Relaxed structures: CdZnSi2As4

Biaxial strain was applied to CdZnSi2As4 in the (100) plane. Positive strain is tensile. The atoms and the rest of the lattice relaxed, so that the only stress is the imposed one.

CdZnSi2As4 (I-4), relaxed in PBE0 (our DFT code):
{"group": "I-4", "cell": {"a": 5.763, "c": 10.971}, "sites": [["As", "8g", 0.2218, 0.24, 0.3704], ["Cd", "2a", 0, 0, 0], ["Si", "2b", 0, 0, 0.5], ["Si", "2c", 0, 0.5, 0.25], ["Zn", "2d", 0, 0.5, 0.75]]}

CdZnSi2As4 (I-4), relaxed in PBEsol+D3 (SIESTA):
{"group": "I-4", "cell": {"a": 5.722, "c": 10.942}, "sites": [["As", "8g", 0.2268, 0.2396, 0.3702], ["Cd", "2a", 0, 0, 0], ["Si", "2b", 0, 0, 0.5], ["Si", "2c", 0, 0.5, 0.25], ["Zn", "2d", 0, 0.5, 0.75]]}

CdZnSi2As4 (I-4), -1% biaxial strain in the (100) plane, relaxed in HSE06 (our DFT code):
{"group": "C2", "cell": {"a": 8.155, "b": 10.866, "c": 5.711, "beta": 134.45}, "sites": [["As", "4c", 0.2208, 0.3703, 0.9808], ["As", "4c", 0.2399, 0.6297, 0.4626], ["Cd", "2a", 0, 0.9993, 0], ["Si", "2a", 0, 0.5004, 0], ["Si", "2b", 0, 0.2496, 0.5], ["Zn", "2b", 0, 0.7507, 0.5]]}

CdZnSi2As4 (I-4), -1% biaxial strain in the (100) plane, relaxed in PBEsol (our DFT code):
{"group": "C2", "cell": {"a": 8.095, "b": 10.858, "c": 5.667, "beta": 134.43}, "sites": [["As", "4c", 0.2249, 0.3699, 0.9859], ["As", "4c", 0.239, 0.6301, 0.466], ["Cd", "2a", 0, 0.9993, 0], ["Si", "2a", 0, 0.5004, 0], ["Si", "2b", 0, 0.2495, 0.5], ["Zn", "2b", 0, 0.7508, 0.5]]}

CdZnSi2As4 (I-4), -1% biaxial strain in the (100) plane, relaxed in r2SCAN (our DFT code):
{"group": "C2", "cell": {"a": 8.134, "b": 10.864, "c": 5.695, "beta": 134.44}, "sites": [["As", "4c", 0.2223, 0.3699, 0.9833], ["As", "4c", 0.239, 0.6301, 0.4632], ["Cd", "2a", 0, 0.9993, 0], ["Si", "2a", 0, 0.5004, 0], ["Si", "2b", 0, 0.2495, 0.5], ["Zn", "2b", 0, 0.7507, 0.5]]}

CdZnSi2As4 (I-4), -1% biaxial strain in the (100) plane, relaxed in PBE0 (our DFT code):
{"group": "C2", "cell": {"a": 8.147, "b": 10.862, "c": 5.705, "beta": 134.44}, "sites": [["As", "4c", 0.2209, 0.3703, 0.981], ["As", "4c", 0.2399, 0.6297, 0.4627], ["Cd", "2a", 0, 0.9993, 0], ["Si", "2a", 0, 0.5004, 0], ["Si", "2b", 0, 0.2496, 0.5], ["Zn", "2b", 0, 0.7507, 0.5]]}

CdZnSi2As4 (I-4), +1% biaxial strain in the (100) plane, relaxed in HSE06 (our DFT code):
{"group": "C2", "cell": {"a": 8.161, "b": 11.085, "c": 5.715, "beta": 134.44}, "sites": [["As", "4c", 0.2208, 0.6295, 0.9807], ["As", "4c", 0.2401, 0.3704, 0.4627], ["Cd", "2a", 0, 0.0007, 0], ["Si", "2a", 0, 0.4997, 0], ["Si", "2b", 0, 0.7504, 0.5], ["Zn", "2b", 0, 0.2493, 0.5]]}

CdZnSi2As4 (I-4), +1% biaxial strain in the (100) plane, relaxed in PBEsol (our DFT code):
{"group": "C2", "cell": {"a": 8.095, "b": 11.077, "c": 5.667, "beta": 134.43}, "sites": [["As", "4c", 0.2251, 0.6299, 0.9859], ["As", "4c", 0.2392, 0.3701, 0.4662], ["Cd", "2a", 0, 0.0007, 0], ["Si", "2a", 0, 0.4997, 0], ["Si", "2b", 0, 0.7505, 0.5], ["Zn", "2b", 0, 0.2493, 0.5]]}

CdZnSi2As4 (I-4), +1% biaxial strain in the (100) plane, relaxed in r2SCAN (our DFT code):
{"group": "C2", "cell": {"a": 8.138, "b": 11.083, "c": 5.698, "beta": 134.44}, "sites": [["As", "4c", 0.2224, 0.6299, 0.9833], ["As", "4c", 0.2392, 0.3701, 0.4634], ["Cd", "2a", 0, 0.0006, 0], ["Si", "2a", 0, 0.4997, 0], ["Si", "2b", 0, 0.7504, 0.5], ["Zn", "2b", 0, 0.2493, 0.5]]}

CdZnSi2As4 (I-4), +1% biaxial strain in the (100) plane, relaxed in PBE0 (our DFT code):
{"group": "C2", "cell": {"a": 8.153, "b": 11.081, "c": 5.709, "beta": 134.44}, "sites": [["As", "4c", 0.2209, 0.6295, 0.9808], ["As", "4c", 0.2401, 0.3704, 0.4628], ["Cd", "2a", 0, 0.0007, 0], ["Si", "2a", 0, 0.4997, 0], ["Si", "2b", 0, 0.7504, 0.5], ["Zn", "2b", 0, 0.2493, 0.5]]}

CdZnSi2As4 (I-4), +2% biaxial strain in the (100) plane, relaxed in HSE06 (our DFT code):
{"group": "C2", "cell": {"a": 8.165, "b": 11.195, "c": 5.661, "beta": 133.89}, "sites": [["As", "4c", 0.2199, 0.6294, 0.9797], ["As", "4c", 0.2402, 0.3705, 0.4637], ["Cd", "2a", 0, 0.0013, 0], ["Si", "2a", 0, 0.4993, 0], ["Si", "2b", 0, 0.7507, 0.5], ["Zn", "2b", 0, 0.2488, 0.5]]}

CdZnSi2As4 (I-4), +2% biaxial strain in the (100) plane, relaxed in PBEsol (our DFT code):
{"group": "C2", "cell": {"a": 8.096, "b": 11.187, "c": 5.609, "beta": 133.85}, "sites": [["As", "4c", 0.2242, 0.6298, 0.9849], ["As", "4c", 0.2393, 0.3702, 0.4674], ["Cd", "2a", 0, 0.0013, 0], ["Si", "2a", 0, 0.4993, 0], ["Si", "2b", 0, 0.7509, 0.5], ["Zn", "2b", 0, 0.2486, 0.5]]}

CdZnSi2As4 (I-4), +2% biaxial strain in the (100) plane, relaxed in r2SCAN (our DFT code):
{"group": "C2", "cell": {"a": 8.141, "b": 11.193, "c": 5.643, "beta": 133.88}, "sites": [["As", "4c", 0.2216, 0.6298, 0.9824], ["As", "4c", 0.2392, 0.3701, 0.4644], ["Cd", "2a", 0, 0.0012, 0], ["Si", "2a", 0, 0.4994, 0], ["Si", "2b", 0, 0.7507, 0.5], ["Zn", "2b", 0, 0.2488, 0.5]]}

CdZnSi2As4 (I-4), +2% biaxial strain in the (100) plane, relaxed in PBE0 (our DFT code):
{"group": "C2", "cell": {"a": 8.156, "b": 11.191, "c": 5.655, "beta": 133.89}, "sites": [["As", "4c", 0.22, 0.6294, 0.9799], ["As", "4c", 0.2402, 0.3705, 0.4638], ["Cd", "2a", 0, 0.0013, 0], ["Si", "2a", 0, 0.4993, 0], ["Si", "2b", 0, 0.7507, 0.5], ["Zn", "2b", 0, 0.2488, 0.5]]}

CdZnSi2As4 (I-4), +2% biaxial strain in the (100) plane, relaxed in PBEsol+D3 (SIESTA):
{"group": "C2", "cell": {"a": 8.088, "b": 11.159, "c": 5.6, "beta": 133.8}, "sites": [["As", "4c", 0.2249, 0.3705, 0.4643], ["As", "4c", 0.24, 0.6296, 0.011], ["Cd", "2a", 0, 0.9984, 0], ["Si", "2a", 0, 0.5009, 0], ["Si", "2b", 0, 0.2492, 0.5], ["Zn", "2b", 0, 0.7513, 0.5]]}

CdZnSi2As4 (I-4), +2% biaxial strain in the (100) plane, other dimensions held, relaxed in HSE06 (our DFT code):
{"group": "C2", "cell": {"a": 8.24, "b": 11.195, "c": 5.769, "beta": 134.43}, "sites": [["As", "4c", 0.2201, 0.6294, 0.9796], ["As", "4c", 0.2405, 0.3706, 0.4624], ["Cd", "2a", 0, 0.0006, 0], ["Si", "2a", 0, 0.4997, 0], ["Si", "2b", 0, 0.7503, 0.5], ["Zn", "2b", 0, 0.2494, 0.5]]}

CdZnSi2As4 (I-4), +2% biaxial strain in the (100) plane, other dimensions held, relaxed in PBEsol (our DFT code):
{"group": "C2", "cell": {"a": 8.176, "b": 11.187, "c": 5.724, "beta": 134.43}, "sites": [["As", "4c", 0.2245, 0.6297, 0.985], ["As", "4c", 0.2396, 0.3703, 0.466], ["Cd", "2a", 0, 0.0006, 0], ["Si", "2a", 0, 0.4997, 0], ["Si", "2b", 0, 0.7504, 0.5], ["Zn", "2b", 0, 0.2494, 0.5]]}

CdZnSi2As4 (I-4), +2% biaxial strain in the (100) plane, other dimensions held, relaxed in r2SCAN (our DFT code):
{"group": "C2", "cell": {"a": 8.218, "b": 11.193, "c": 5.753, "beta": 134.43}, "sites": [["As", "4c", 0.2218, 0.6297, 0.9824], ["As", "4c", 0.2395, 0.3703, 0.4631], ["Cd", "2a", 0, 0.0006, 0], ["Si", "2a", 0, 0.4997, 0], ["Si", "2b", 0, 0.7503, 0.5], ["Zn", "2b", 0, 0.2494, 0.5]]}

CdZnSi2As4 (I-4), +2% biaxial strain in the (100) plane, other dimensions held, relaxed in PBE0 (our DFT code):
{"group": "C2", "cell": {"a": 8.232, "b": 11.191, "c": 5.763, "beta": 134.43}, "sites": [["As", "4c", 0.2202, 0.6294, 0.9798], ["As", "4c", 0.2404, 0.3706, 0.4624], ["Cd", "2a", 0, 0.0006, 0], ["Si", "2a", 0, 0.4997, 0], ["Si", "2b", 0, 0.7503, 0.5], ["Zn", "2b", 0, 0.2494, 0.5]]}
